Relaxed structures: HfTiCoIn

A uniaxial stress strained HfTiCoIn along [110]. Positive strain is tensile. Indices refer to the conventional cell of the ordered crystal (P4mm). The atoms and the rest of the lattice relaxed, so that the only stress is the imposed one.

HfTiCoIn (P4mm), -2% uniaxial strain along [110], spin-polarized, relaxed in PBEsol (VASP):
{"group": "Cmm2", "cell": {"a": 4.11, "b": 4.181, "c": 7.774}, "sites": [["Co", "2b", 0, 0.5, 0.7782], ["Hf", "2a", 0, 0, 0.0003], ["In", "2b", 0, 0.5, 0.3076], ["Ti", "2a", 0, 0, 0.5917]]}

HfTiCoIn (P4mm), -1% uniaxial strain along [110], spin-polarized, relaxed in PBEsol (VASP):
{"group": "Cmm2", "cell": {"a": 4.152, "b": 4.173, "c": 7.734}, "sites": [["Co", "2b", 0, 0.5, 0.7779], ["Hf", "2a", 0, 0, 0.0003], ["In", "2b", 0, 0.5, 0.3077], ["Ti", "2a", 0, 0, 0.5918]]}

HfTiCoIn (P4mm), +1% uniaxial strain along [110], spin-polarized, relaxed in PBEsol (VASP):
{"group": "Cmm2", "cell": {"a": 4.217, "b": 4.236, "c": 7.513}, "sites": [["Co", "2b", 0, 0.5, 0.2289], ["Hf", "2a", 0, 0, 0.9984], ["In", "2b", 0, 0.5, 0.6903], ["Ti", "2a", 0, 0, 0.4045]]}

HfTiCoIn (P4mm), +2% uniaxial strain along [110], spin-polarized, relaxed in PBEsol (VASP):
{"group": "Cmm2", "cell": {"a": 4.23, "b": 4.278, "c": 7.429}, "sites": [["Co", "2b", 0, 0.5, 0.2308], ["Hf", "2a", 0, 0, 0.9976], ["In", "2b", 0, 0.5, 0.6896], ["Ti", "2a", 0, 0, 0.4041]]}

HfTiCoIn (P4mm), +2% uniaxial strain along [110], other dimensions held, spin-polarized, relaxed in PBEsol (VASP):
{"group": "Cmm2", "cell": {"a": 4.194, "b": 4.278, "c": 7.623}, "sites": [["Co", "2b", 0, 0.5, 0.2276], ["Hf", "2a", 0, 0, 0.9997], ["In", "2b", 0, 0.5, 0.691], ["Ti", "2a", 0, 0, 0.4039]]}
